Relaxed structures: AgCl

In AgCl, a fraction x of the Ag atoms was replaced by Li. Every composition used one cell of 8 atoms with 4 of these sites, and the atoms and the lattice relaxed.

AgCl (Fm-3m), relaxed in r2SCAN+D3(BJ) (VASP):
{"group": "Fm-3m", "cell": {"a": 5.5}, "sites": [["Ag", "4a", 0, 0, 0], ["Cl", "4b", 0, 0, 0.5]]}

AgCl (Fm-3m), relaxed in optB88-vdW (SIESTA):
{"group": "Fm-3m", "cell": {"a": 5.581}, "sites": [["Ag", "4a", 0, 0, 0], ["Cl", "4b", 0, 0, 0.5]]}

LiAg3Cl4 (Pm-3m), relaxed in PBEsol (VASP):
{"group": "Pm-3m", "cell": {"a": 5.402}, "sites": [["Ag", "3c", 0, 0.5, 0.5], ["Cl", "1b", 0.5, 0.5, 0.5], ["Cl", "3d", 0, 0, 0.5], ["Li", "1a", 0, 0, 0]]}

LiAg3Cl4 (Pm-3m), relaxed in PBE (GPAW):
{"group": "Pm-3m", "cell": {"a": 5.551}, "sites": [["Ag", "3c", 0, 0.5, 0.5], ["Cl", "1b", 0.5, 0.5, 0.5], ["Cl", "3d", 0, 0, 0.5], ["Li", "1a", 0, 0, 0]]}

LiAg3Cl4 (Pm-3m), relaxed in r2SCAN+D3(BJ) (VASP):
{"group": "Pm-3m", "cell": {"a": 5.449}, "sites": [["Ag", "3c", 0, 0.5, 0.5], ["Cl", "1b", 0.5, 0.5, 0.5], ["Cl", "3d", 0, 0, 0.5], ["Li", "1a", 0, 0, 0]]}

LiAgCl2 (P4/mmm), relaxed in r2SCAN+D3(BJ) (VASP):
{"group": "P4/mmm", "cell": {"a": 3.8, "c": 5.381}, "sites": [["Ag", "1d", 0.5, 0.5, 0.5], ["Cl", "1b", 0, 0, 0.5], ["Cl", "1c", 0.5, 0.5, 0], ["Li", "1a", 0, 0, 0]]}

Li3AgCl4 (Pm-3m), relaxed in PBEsol (VASP):
{"group": "Pm-3m", "cell": {"a": 5.243}, "sites": [["Ag", "1b", 0.5, 0.5, 0.5], ["Cl", "1a", 0, 0, 0], ["Cl", "3c", 0, 0.5, 0.5], ["Li", "3d", 0, 0, 0.5]]}

Li3AgCl4 (Pm-3m), relaxed in PBE (GPAW):
{"group": "Pm-3m", "cell": {"a": 5.351}, "sites": [["Ag", "1b", 0.5, 0.5, 0.5], ["Cl", "1a", 0, 0, 0], ["Cl", "3c", 0, 0.5, 0.5], ["Li", "3d", 0, 0, 0.5]]}

Li3AgCl4 (Pm-3m), relaxed in r2SCAN+D3(BJ) (VASP):
{"group": "Pm-3m", "cell": {"a": 5.263}, "sites": [["Ag", "1b", 0.5, 0.5, 0.5], ["Cl", "1a", 0, 0, 0], ["Cl", "3c", 0, 0.5, 0.5], ["Li", "3d", 0, 0, 0.5]]}

Li3AgCl4 (Pm-3m), relaxed in optB88-vdW (SIESTA):
{"group": "Pm-3m", "cell": {"a": 5.346}, "sites": [["Ag", "1b", 0.5, 0.5, 0.5], ["Cl", "1a", 0, 0, 0], ["Cl", "3c", 0, 0.5, 0.5], ["Li", "3d", 0, 0, 0.5]]}

LiCl (Fm-3m), relaxed in r2SCAN+D3(BJ) (VASP):
{"group": "Fm-3m", "cell": {"a": 5.056}, "sites": [["Cl", "4b", 0, 0, 0.5], ["Li", "4a", 0, 0, 0]]}

LiCl (Fm-3m), relaxed in optB88-vdW (SIESTA):
{"group": "Fm-3m", "cell": {"a": 5.143}, "sites": [["Cl", "4b", 0, 0, 0.5], ["Li", "4a", 0, 0, 0]]}
